Orthorhombic La2Ag3Pd3Al4 from first principles

This crystal was derived from La2Ag3Cu3Al4 (Amm2; itself made from LaCu3Al2 by substitution) by replacing Cu by Pd.

The geometry is from PBE (VASP, 500 eV cutoff) under symmetry constraints. Values from the machine-learned potential MACE-MPA-0 follow a separate relaxation.

Computing times, on virtual CPUs of a shared server
Method | k-points | One run
PBE (VASP) | 4×7×7 | 2.7 min on 4 CPUs
MACE-MPA-0 | n/a | under 1 s on 1 CPU
One run is the wall time to compute the 12-atom cell from scratch, at fixed geometry with those k-points, plus any analysis of its bands, orbitals and charges, which differs between methods.

The density of states is a broadened average over interpolated bands, and can be 20% or more from the value at the Fermi level itself.

Property | PBE | MACE-MPA-0
Formation energy (eV/atom) | −0.606 | −0.619
Volume per atom (Å³) | 19.60 | 19.67
Bulk modulus (GPa) | n/a | 84
Density of states within 0.4 eV of E_F (states/eV per atom) | 0.54 | n/a

It has no band gap in PBE.

At 0 K, MACE-MPA-0 finds no imaginary vibration in a supercell of 48 atoms.

The crystal is orthorhombic, Amm2 (No. 38), with a = 8.918 Å, b = 5.424 Å, c = 9.727 Å. Its sites are Al 4e (1/2, 0.252, 0.242), 4d (0, 0.250, 0.241); Pd 4c (0.249, 0, 0.690), 2b (1/2, 0, 0.501); Ag 4c (0.251, 0, 0.325), 2a (0, 0, 0.498); La 4c (0.259, 0, 0.002).